Relaxed structures: Pb2SnCdTe4

The Cd and Pb atoms of Pb2SnCdTe4 were arranged in different patterns on the sites that they share. All patterns used one cell of 16 atoms with 6 of these sites, and the atoms and the lattice relaxed.

Pb2SnCdTe4 (R3m), R3m order with 30% unlike pairs, relaxed in r2SCAN (VASP):
{"group": "R3m", "cell": {"a": 4.516, "c": 88.238}, "sites": [["Cd", "3a", 0, 0, 0.0009], ["Cd", "3a", 0, 0, 0.1238], ["Pb", "3a", 0, 0, 0.375], ["Pb", "3a", 0, 0, 0.4978], ["Pb", "3a", 0, 0, 0.6267], ["Pb", "3a", 0, 0, 0.8748], ["Sn", "3a", 0, 0, 0.2509], ["Sn", "3a", 0, 0, 0.7507], ["Te", "3a", 0, 0, 0.0634], ["Te", "3a", 0, 0, 0.1863], ["Te", "3a", 0, 0, 0.3153], ["Te", "3a", 0, 0, 0.4381], ["Te", "3a", 0, 0, 0.5634], ["Te", "3a", 0, 0, 0.686], ["Te", "3a", 0, 0, 0.8089], ["Te", "3a", 0, 0, 0.9379]]}

Pb2SnCdTe4 (R3m), R3m order with 30% unlike pairs, relaxed in PBEsol (VASP):
{"group": "R3m", "cell": {"a": 4.46, "c": 86.818}, "sites": [["Cd", "3a", 0, 0, 0.0008], ["Cd", "3a", 0, 0, 0.1237], ["Pb", "3a", 0, 0, 0.375], ["Pb", "3a", 0, 0, 0.4977], ["Pb", "3a", 0, 0, 0.6268], ["Pb", "3a", 0, 0, 0.8747], ["Sn", "3a", 0, 0, 0.2509], ["Sn", "3a", 0, 0, 0.7507], ["Te", "3a", 0, 0, 0.0635], ["Te", "3a", 0, 0, 0.1863], ["Te", "3a", 0, 0, 0.3155], ["Te", "3a", 0, 0, 0.4383], ["Te", "3a", 0, 0, 0.5635], ["Te", "3a", 0, 0, 0.6859], ["Te", "3a", 0, 0, 0.8088], ["Te", "3a", 0, 0, 0.938]]}

Pb2SnCdTe4 (R3m), R3m order with 20% unlike pairs, relaxed in r2SCAN (VASP):
{"group": "R3m", "cell": {"a": 4.519, "c": 44.048}, "sites": [["Cd", "3a", 0, 0, 0.7507], ["Pb", "3a", 0, 0, 0.0027], ["Pb", "3a", 0, 0, 0.2486], ["Sn", "3a", 0, 0, 0.4969], ["Te", "3a", 0, 0, 0.1225], ["Te", "3a", 0, 0, 0.3808], ["Te", "3a", 0, 0, 0.626], ["Te", "3a", 0, 0, 0.8717]]}

Pb2SnCdTe4 (R3m), R3m order with 20% unlike pairs, relaxed in PBEsol (VASP):
{"group": "R3m", "cell": {"a": 4.464, "c": 43.297}, "sites": [["Cd", "3a", 0, 0, 0.751], ["Pb", "3a", 0, 0, 0.0029], ["Pb", "3a", 0, 0, 0.2487], ["Sn", "3a", 0, 0, 0.4969], ["Te", "3a", 0, 0, 0.1221], ["Te", "3a", 0, 0, 0.3809], ["Te", "3a", 0, 0, 0.626], ["Te", "3a", 0, 0, 0.8715]]}

Pb2SnCdTe4 (R3m), R3m order with 10% unlike pairs, unstable to distortion according to a learned potential, relaxed in r2SCAN (VASP):
{"group": "R3m", "cell": {"a": 4.511, "c": 88.377}, "sites": [["Cd", "3a", 0, 0, 0.6265], ["Cd", "3a", 0, 0, 0.9979], ["Pb", "3a", 0, 0, 0.1236], ["Pb", "3a", 0, 0, 0.3717], ["Pb", "3a", 0, 0, 0.5008], ["Pb", "3a", 0, 0, 0.8779], ["Sn", "3a", 0, 0, 0.2538], ["Sn", "3a", 0, 0, 0.7476], ["Te", "3a", 0, 0, 0.0606], ["Te", "3a", 0, 0, 0.1894], ["Te", "3a", 0, 0, 0.3121], ["Te", "3a", 0, 0, 0.4351], ["Te", "3a", 0, 0, 0.5665], ["Te", "3a", 0, 0, 0.6833], ["Te", "3a", 0, 0, 0.8122], ["Te", "3a", 0, 0, 0.941]]}

Pb2SnCdTe4 (R3m), R3m order with 10% unlike pairs, unstable to distortion according to a learned potential, relaxed in PBEsol (VASP):
{"group": "R3m", "cell": {"a": 4.45, "c": 87.107}, "sites": [["Cd", "3a", 0, 0, 0.6266], ["Cd", "3a", 0, 0, 0.9978], ["Pb", "3a", 0, 0, 0.1236], ["Pb", "3a", 0, 0, 0.3715], ["Pb", "3a", 0, 0, 0.5009], ["Pb", "3a", 0, 0, 0.8781], ["Sn", "3a", 0, 0, 0.2541], ["Sn", "3a", 0, 0, 0.7475], ["Te", "3a", 0, 0, 0.0604], ["Te", "3a", 0, 0, 0.1894], ["Te", "3a", 0, 0, 0.3121], ["Te", "3a", 0, 0, 0.435], ["Te", "3a", 0, 0, 0.5666], ["Te", "3a", 0, 0, 0.683], ["Te", "3a", 0, 0, 0.8122], ["Te", "3a", 0, 0, 0.9412]]}
